Relaxed structures: HfNi3

Films of HfNi3 with (0001) faces were cut to different thicknesses. Each has the bulk's composition, and bare surfaces. The in-plane lattice was held at the bulk's, and all atoms relaxed.

The (0001) surface of HfNi3 (P63/mmc), 6.4 Å film, relaxed in PBE (VASP):
12
Lattice="5.2764 0 0 -2.6382 4.5695 0 0 0 17.294" pbc="T T F"
Ni 0 1.528 6.54
Ni -1.315 3.806 6.54
Ni 1.315 3.806 6.54
Hf 2.638 1.523 6.591
Ni 1.258 0.726 8.647
Ni 4.019 0.726 8.647
Hf 0 3.046 8.647
Ni 2.638 3.117 8.647
Hf 2.638 1.523 10.703
Ni 0 1.528 10.754
Ni -1.315 3.806 10.754
Ni 1.315 3.806 10.754

The (0001) surface of HfNi3 (P63/mmc), 8.6 Å film, relaxed in PBE (VASP):
16
Lattice="5.2764 0 0 -2.6382 4.5695 0 0 0 19.441" pbc="T T F"
Ni 0 1.543 6.55
Hf 2.638 1.523 6.587
Ni -1.302 3.798 6.55
Ni 1.302 3.798 6.55
Ni 1.247 0.72 8.633
Ni 4.03 0.72 8.633
Ni 2.638 3.13 8.633
Hf 0 3.046 8.678
Ni 0 1.439 10.808
Hf 2.638 1.523 10.763
Ni -1.392 3.85 10.808
Ni 1.392 3.85 10.808
Ni 1.337 0.772 12.891
Ni 3.94 0.772 12.891
Hf 0 3.046 12.854
Ni 2.638 3.026 12.891

The (0001) surface of HfNi3 (P63/mmc), 10.7 Å film, relaxed in PBE (VASP):
20
Lattice="5.2764 0 0 -2.6382 4.5695 0 0 0 21.5881" pbc="T T F"
Ni 0 1.543 6.556
Hf 2.638 1.523 6.591
Ni -1.302 3.798 6.556
Ni 1.302 3.798 6.556
Ni 1.252 0.723 8.646
Ni 4.024 0.723 8.646
Ni 2.638 3.124 8.646
Hf 0 3.046 8.668
Ni 0 1.428 10.794
Hf 2.638 1.523 10.794
Ni -1.401 3.855 10.794
Ni 1.401 3.855 10.794
Ni 1.252 0.723 12.942
Ni 4.024 0.723 12.942
Hf 0 3.046 12.92
Ni 2.638 3.124 12.942
Ni 0 1.543 15.032
Hf 2.638 1.523 14.997
Ni -1.302 3.798 15.032
Ni 1.302 3.798 15.032

The (0001) surface of HfNi3 (P63/mmc), 12.9 Å film, relaxed in PBE (VASP):
24
Lattice="5.2764 0 0 -2.6382 4.5695 0 0 0 23.7351" pbc="T T F"
Ni 0 1.543 6.561
Hf 2.638 1.523 6.595
Ni -1.302 3.798 6.561
Ni 1.302 3.798 6.561
Ni 1.25 0.722 8.65
Ni 4.026 0.722 8.65
Hf 0 3.046 8.669
Ni 2.638 3.126 8.65
Ni 0 1.434 10.805
Hf 2.638 1.523 10.783
Ni -1.396 3.852 10.805
Ni 1.396 3.852 10.805
Ni 1.242 0.717 12.93
Ni 4.034 0.717 12.93
Ni 2.638 3.135 12.93
Hf 0 3.046 12.952
Ni 0 1.444 15.085
Hf 2.638 1.523 15.066
Ni -1.388 3.848 15.085
Ni 1.388 3.848 15.085
Hf 0 3.046 17.14
Ni 1.337 0.772 17.174
Ni 3.94 0.772 17.174
Ni 2.638 3.026 17.174
